Rh4CuNiAl6 (C2/m)

Rh4CuNiAl6 was modelled from Rh2CuAl3 (Cmmm) by replacing 50% of the Cu by Ni in an ordered pattern.

Method
We optimised the atoms and lattice with plane-wave r2SCAN in our DFT code, keeping the symmetry. For comparison we relaxed it with the hybrid HSE06 (our DFT code) and PBEsol (our DFT code).

Computing times, on virtual CPUs of a shared AMD EPYC server
Method | k-points | One run
r2SCAN (our DFT code) | 9×9×7 | 2.9 min on 1 CPU
r2SCAN (VASP) | 9×9×7 | not given
PBEsol (our DFT code) | 9×9×7 | 92 s on 1 CPU
MS-PBEl (VASP) | 9×9×7 | not given
r2SCAN+rVV10 (our DFT code) | 9×9×7 | 86 s on 1 CPU
HSE06 (our DFT code) | 9×9×7 | 53 s on 16 CPUs
HISS (our DFT code) | 9×9×7 | 55 s on 16 CPUs
One run is the wall time to compute the 12-atom cell from scratch, at fixed geometry with those k-points, plus any analysis of its bands, orbitals and charges, which differs between methods.

The properties listed below are for a state with no moment on Ni. HSE06 tends to make a metal's bands too wide and its moments too large, so a GGA is often nearer to measurement. The density of states is a broadened average over interpolated bands, and can be 20% or more from the value at the Fermi level itself. The k-mesh alone changes the proportions of a cell here by 7.9%, so axial ratios and single lattice constants are uncertain by about that much. The k-mesh alone can make changes of about 3% in the density of states, so its trend here is hardly resolved.

Properties
Property | r2SCAN | HSE06 | PBEsol
Formation energy (eV/atom) | −0.904 | −1.034 | −0.852
Volume per atom (Å³) | 13.00 | 12.98 | 12.94
Bulk modulus (GPa) | n/a | n/a | 188
Density of states within 0.4 eV of E_F (states/eV per atom) | 0.37 | 0.25 | 0.39
Shear modulus (GPa) | n/a | n/a | 71

It has no band gap in r2SCAN. It has none in HSE06 or HISS either.

Stability
At 0 K, PBEsol finds no imaginary vibration at the zone centre.

Structure
The crystal is monoclinic (C2/m). Its primitive cell in extended XYZ format, in Å:
12
Lattice="4.1976 -0.1226 2.9475 -4.1976 0.1226 2.9475 2.2829 -6.3692 0" pbc="T T T"
Al 2.099 -0.061 1.474
Al -2.099 0.061 1.474
Al 2.191 -4.282 1.459
Al 2.191 -4.282 4.436
Al 0.092 -2.088 4.436
Al 0.092 -2.088 1.459
Ni 0 0 0
Cu 0 0 2.947
Rh -2 -2.006 2.947
Rh 2.203 -2.158 2.947
Rh 0.08 -4.212 2.947
Rh 4.283 -4.363 2.947